Relaxed structures: YAl3O6

One point defect at a time was put into YAl3O6: O vacancy (next to 4 Al); Al vacancy (5-fold site); Al vacancy (6-fold site). The perfect cell has 30 atoms. Its lattice was held, and the atoms relaxed.

A neutral O vacancy (next to 4 Al) in YAl3O6 (C2/m), 30-atom cell, relaxed in PBE (VASP):
29
Lattice="-1.639 0 6.7372 -5.3747 -4.9298 0.4146 5.3747 -4.9298 -0.4146" pbc="T T T"
Al 4.266 -4.93 0.909
O 0.835 -6.618 0.957
O 0.835 -3.242 0.957
Al -1.054 -6.468 1.327
Al -1.054 -3.391 1.327
O -4.615 -4.93 1.468
Al 1.001 -4.93 1.836
O -0.846 -8.205 2.118
O -0.846 -1.654 2.118
Al 1.033 -8.272 2.276
Al 1.033 -1.588 2.276
O 2.765 -4.93 2.376
O -2.395 -6.406 2.749
O -2.395 -3.454 2.749
Al -2.231 -8.162 3.548
O 1.353 -6.873 3.506
O 1.353 -2.986 3.506
Al -2.231 -1.698 3.548
Al -2.351 -4.93 3.809
O -4.16 -4.93 3.958
O -1.142 -8.208 4.904
O -1.064 -4.93 4.938
O -1.142 -1.652 4.904
Y 0.305 -6.614 5.508
Y 0.305 -3.246 5.508
Y -5.244 -4.93 6.093
O 1.543 -4.93 6.295
O -3.821 -6.532 6.733
O -3.821 -3.327 6.733

A neutral Al vacancy (5-fold site) in YAl3O6 (C2/m), 30-atom cell, spin-polarized, relaxed in PBE (VASP):
29
Lattice="-1.639 0 6.7372 -5.3747 -4.9298 0.4146 5.3747 -4.9298 -0.4146" pbc="T T T"
O -2.402 -3.287 0.321
O 1.053 -3.287 0.846
Al 4.315 -4.941 0.879
O 0.794 -6.665 0.977
Al -1.059 -6.562 1.294
O -4.581 -4.838 1.391
Al 0.966 -4.658 2.002
Al 0.966 -1.915 2.002
O -0.905 -8.216 2.134
Al 1.04 -8.216 2.164
O -0.68 -5.155 2.32
O -0.68 -1.418 2.32
O 2.707 -5.007 2.41
O -2.46 -3.287 2.605
O -2.668 -6.496 2.824
O 1.213 -3.287 3.384
Al -2.282 -8.216 3.544
Al -2.103 -4.877 3.483
Al -2.103 -1.696 3.483
O 1.426 -7.016 3.652
O -3.949 -4.486 4.067
O -1.206 -8.216 4.913
O -1.128 -4.901 4.948
O -1.128 -1.672 4.948
Y 0.307 -3.287 5.525
Y 0.13 -6.555 5.609
Y -5.245 -4.947 6.024
O 1.577 -4.983 6.27
O -3.798 -6.52 6.684

A neutral Al vacancy (6-fold site) in YAl3O6 (C2/m), 30-atom cell, spin-polarized, relaxed in PBE (VASP):
{"group": "C2/m", "cell": {"a": 10.781, "b": 9.86, "c": 6.934, "beta": 108.08}, "sites": [["Al", "4h", 0, 0.1531, 0.5], ["Al", "4i", 0.2291, 0, 0.6576], ["Al", "8j", 0.2148, 0.3332, 0.6624], ["O", "4i", 0.0561, 0, 0.6908], ["O", "4i", 0.1395, 0.5, 0.1221], ["O", "4i", 0.1735, 0.5, 0.5586], ["O", "8j", 0.0571, 0.2922, 0.7062], ["O", "8j", 0.1463, 0.1669, 0.1194], ["O", "8j", 0.1803, 0.1617, 0.5286], ["Y", "2a", 0, 0, 0], ["Y", "4g", 0, 0.332, 0]]}
